Relaxed structures: Co2PdNi9

In Co2PdNi9, every Ni atom was replaced by Mn or Fe. Each began in the structure of Co2PdNi9, and the atoms and the lattice relaxed within its symmetry.

Co2PdNi9 (P4/mmm), spin-polarized, relaxed in r2SCAN (VASP):
{"group": "P4/mmm", "cell": {"a": 3.566, "c": 10.376}, "sites": [["Co", "2g", 0, 0, 0.3365], ["Ni", "1c", 0.5, 0.5, 0], ["Ni", "2e", 0, 0.5, 0.5], ["Ni", "2h", 0.5, 0.5, 0.3378], ["Ni", "4i", 0, 0.5, 0.1778], ["Pd", "1a", 0, 0, 0]]}
